Tetragonal HgCd4S4Se from first principles

This crystal was modelled from PbCd4S4Se (I-4m2; itself made from CdS by substitution) by replacing Pb by Hg.

Method
Structure relaxed by LDA in the program Quantum ESPRESSO. Also run on that structure: the hybrid HSEsol (VASP) and r2SCAN (VASP). Relaxed separately: the machine-learned potential PET-OMAD-S.

Computing times, on virtual CPUs of a shared server
Method | k-points | One run
LDA (Quantum ESPRESSO) | 6×6×6 | 5 min on 8 CPUs
r2SCAN (VASP) | 6×6×6 | not given
HSEsol (VASP) | 3×3×3 | not given
PET-OMAD-S | n/a | under 1 s on 1 CPU
One run is the wall time to compute the 10-atom cell from scratch, at fixed geometry with those k-points, plus any analysis of its bands, orbitals and charges, which differs between methods.

Spin-orbit coupling is left out of the properties listed below, though the crystal holds Hg. The formation energy's elemental references include the S8 molecule.

Properties
Property | Method and value
Band gap (eV) | LDA gives 0.43, HSEsol gives 1.60, r2SCAN gives 1.14
Formation energy (eV/atom) | LDA gives −0.556, PET-OMAD-S gives −0.527
Volume per atom (Å³) | LDA gives 24.54, PET-OMAD-S gives 25.49
Bulk modulus (GPa) | PET-OMAD-S gives 58

In LDA the gap is direct; the valence edge is mainly S p and Se p; the conduction edge is mainly Cd s and S s.

Stability
At 0 K, PET-OMAD-S finds no imaginary vibration in a supercell of 40 atoms.

Structure
The crystal is tetragonal (I-4m2). Its primitive cell in extended XYZ format, in Å:
10
Lattice="0 0 -4.1163 -4.1163 0 0 2.0582 14.4809 -2.0582" pbc="T T T"
S -2.058 4.266 -4.116
S 0 1.446 -2.058
S 0 13.035 -2.058
S -2.058 10.215 -4.116
Se 0 7.24 -2.058
Cd 0 11.628 -4.116
Cd -2.058 8.8 -2.058
Cd 0 5.68 -4.116
Cd -2.058 2.853 -2.058
Hg 0 0 0

Hg has 4 S at 2.52 Å.